Relaxed structures: Zr2Ta3C5

In Zr2Ta3C5, one C atom in 15 (site 3 of 3) was replaced by N or Ge. All runs used one cell of 30 atoms, in which the atoms and the lattice relaxed.

Zr2Ta3C5 (C2/m), relaxed in r2SCAN:
{"group": "C2/m", "cell": {"a": 5.57, "b": 3.216, "c": 13.306, "beta": 98.01}, "sites": [["C", "2a", 0, 0, 0], ["C", "4i", 0.1028, 0.5, 0.8086], ["C", "4i", 0.1984, 0, 0.5954], ["Ta", "2d", 0, 0.5, 0.5], ["Ta", "4i", 0.1992, 0.5, 0.0963], ["Zr", "4i", 0.0993, 0, 0.2984]]}

Zr2Ta3C5 (C2/m), relaxed in PBEsol:
{"group": "C2/m", "cell": {"a": 5.534, "b": 3.195, "c": 13.221, "beta": 98.01}, "sites": [["C", "2a", 0, 0, 0], ["C", "4i", 0.1027, 0.5, 0.8082], ["C", "4i", 0.1984, 0, 0.5956], ["Ta", "2d", 0, 0.5, 0.5], ["Ta", "4i", 0.1991, 0.5, 0.0965], ["Zr", "4i", 0.0994, 0, 0.2985]]}

Zr2Ta3C5 (C2/m), relaxed in HSE06:
{"group": "C2/m", "cell": {"a": 5.549, "b": 3.205, "c": 13.253, "beta": 98.01}, "sites": [["C", "2a", 0, 0, 0], ["C", "4i", 0.1027, 0.5, 0.8081], ["C", "4i", 0.1985, 0, 0.5957], ["Ta", "2d", 0, 0.5, 0.5], ["Ta", "4i", 0.1992, 0.5, 0.0963], ["Zr", "4i", 0.0993, 0, 0.2985]]}

N substituting for C (site 3 of 3) in Zr2Ta3C5 (C2/m), 1 in 15, relaxed in r2SCAN:
{"group": "C2/m", "cell": {"a": 5.571, "b": 9.649, "c": 13.301, "beta": 98.02}, "sites": [["C", "4g", 0, 0.3333, 0], ["C", "4i", 0.102, 0.5, 0.8094], ["C", "4i", 0.1985, 0, 0.5954], ["C", "8j", 0.1037, 0.1673, 0.8094], ["C", "8j", 0.1986, 0.3333, 0.5956], ["N", "2a", 0, 0, 0], ["Ta", "2d", 0, 0.5, 0.5], ["Ta", "4h", 0, 0.1651, 0.5], ["Ta", "4i", 0.1828, 0.5, 0.0965], ["Ta", "8j", 0.2068, 0.1747, 0.0967], ["Zr", "4i", 0.0981, 0, 0.2948], ["Zr", "8j", 0.1006, 0.3334, 0.3008]]}

N substituting for C (site 3 of 3) in Zr2Ta3C5 (C2/m), 1 in 15, relaxed in PBEsol:
{"group": "C2/m", "cell": {"a": 5.534, "b": 9.584, "c": 13.213, "beta": 98.02}, "sites": [["C", "4g", 0, 0.3333, 0], ["C", "4i", 0.1024, 0.5, 0.809], ["C", "4i", 0.1985, 0, 0.5954], ["C", "8j", 0.1032, 0.1669, 0.809], ["C", "8j", 0.1985, 0.3333, 0.5957], ["N", "2a", 0, 0, 0], ["Ta", "2d", 0, 0.5, 0.5], ["Ta", "4h", 0, 0.1656, 0.5], ["Ta", "4i", 0.1863, 0.5, 0.0969], ["Ta", "8j", 0.2053, 0.173, 0.0971], ["Zr", "4i", 0.0985, 0, 0.2957], ["Zr", "8j", 0.1003, 0.3334, 0.3001]]}

N substituting for C (site 3 of 3) in Zr2Ta3C5 (C2/m), 1 in 15, relaxed in HSE06:
{"group": "C2/m", "cell": {"a": 5.551, "b": 9.615, "c": 13.248, "beta": 98.02}, "sites": [["C", "4g", 0, 0.3332, 0], ["C", "4i", 0.1016, 0.5, 0.8089], ["C", "4i", 0.1985, 0, 0.5959], ["C", "8j", 0.1036, 0.1674, 0.8089], ["C", "8j", 0.1988, 0.3334, 0.5961], ["N", "2a", 0, 0, 0], ["Ta", "2d", 0, 0.5, 0.5], ["Ta", "4h", 0, 0.1649, 0.5], ["Ta", "4i", 0.1822, 0.5, 0.0961], ["Ta", "8j", 0.207, 0.1749, 0.0964], ["Zr", "4i", 0.098, 0, 0.2948], ["Zr", "8j", 0.1007, 0.3335, 0.3011]]}

Ge substituting for C (site 3 of 3) in Zr2Ta3C5 (C2/m), 1 in 15, relaxed in r2SCAN:
{"group": "C2/m", "cell": {"a": 5.648, "b": 9.784, "c": 13.442, "beta": 98.04}, "sites": [["C", "4g", 0, 0.3333, 0], ["C", "4i", 0.1046, 0.5, 0.8034], ["C", "4i", 0.1982, 0, 0.5933], ["C", "8j", 0.0995, 0.1651, 0.8034], ["C", "8j", 0.1977, 0.3332, 0.5937], ["Ge", "2a", 0, 0, 0], ["Ta", "2d", 0, 0.5, 0.5], ["Ta", "4h", 0, 0.1656, 0.5], ["Ta", "4i", 0.1671, 0.5, 0.1033], ["Ta", "8j", 0.2179, 0.1837, 0.1034], ["Zr", "4i", 0.0996, 0, 0.2989], ["Zr", "8j", 0.1013, 0.3333, 0.3037]]}

Ge substituting for C (site 3 of 3) in Zr2Ta3C5 (C2/m), 1 in 15, relaxed in PBEsol:
{"group": "C2/m", "cell": {"a": 5.609, "b": 9.714, "c": 13.359, "beta": 98.04}, "sites": [["C", "4g", 0, 0.3333, 0], ["C", "4i", 0.1063, 0.5, 0.8032], ["C", "4i", 0.1982, 0, 0.5935], ["C", "8j", 0.0985, 0.1641, 0.8031], ["C", "8j", 0.1977, 0.3332, 0.5937], ["Ge", "2a", 0, 0, 0], ["Ta", "2d", 0, 0.5, 0.5], ["Ta", "4h", 0, 0.1659, 0.5], ["Ta", "4i", 0.1682, 0.5, 0.1043], ["Ta", "8j", 0.2178, 0.1833, 0.1044], ["Zr", "4i", 0.1, 0, 0.2999], ["Zr", "8j", 0.1013, 0.3333, 0.3036]]}

Ge substituting for C (site 3 of 3) in Zr2Ta3C5 (C2/m), 1 in 15, relaxed in HSE06:
{"group": "C2/m", "cell": {"a": 5.631, "b": 9.753, "c": 13.383, "beta": 98.05}, "sites": [["C", "4g", 0, 0.3333, 0], ["C", "4i", 0.104, 0.5, 0.8029], ["C", "4i", 0.1984, 0, 0.5937], ["C", "8j", 0.0996, 0.1653, 0.8029], ["C", "8j", 0.1979, 0.3332, 0.5942], ["Ge", "2a", 0, 0, 0], ["Ta", "2d", 0, 0.5, 0.5], ["Ta", "4h", 0, 0.1657, 0.5], ["Ta", "4i", 0.1662, 0.5, 0.1028], ["Ta", "8j", 0.2182, 0.184, 0.1029], ["Zr", "4i", 0.0997, 0, 0.2989], ["Zr", "8j", 0.1012, 0.3333, 0.3037]]}
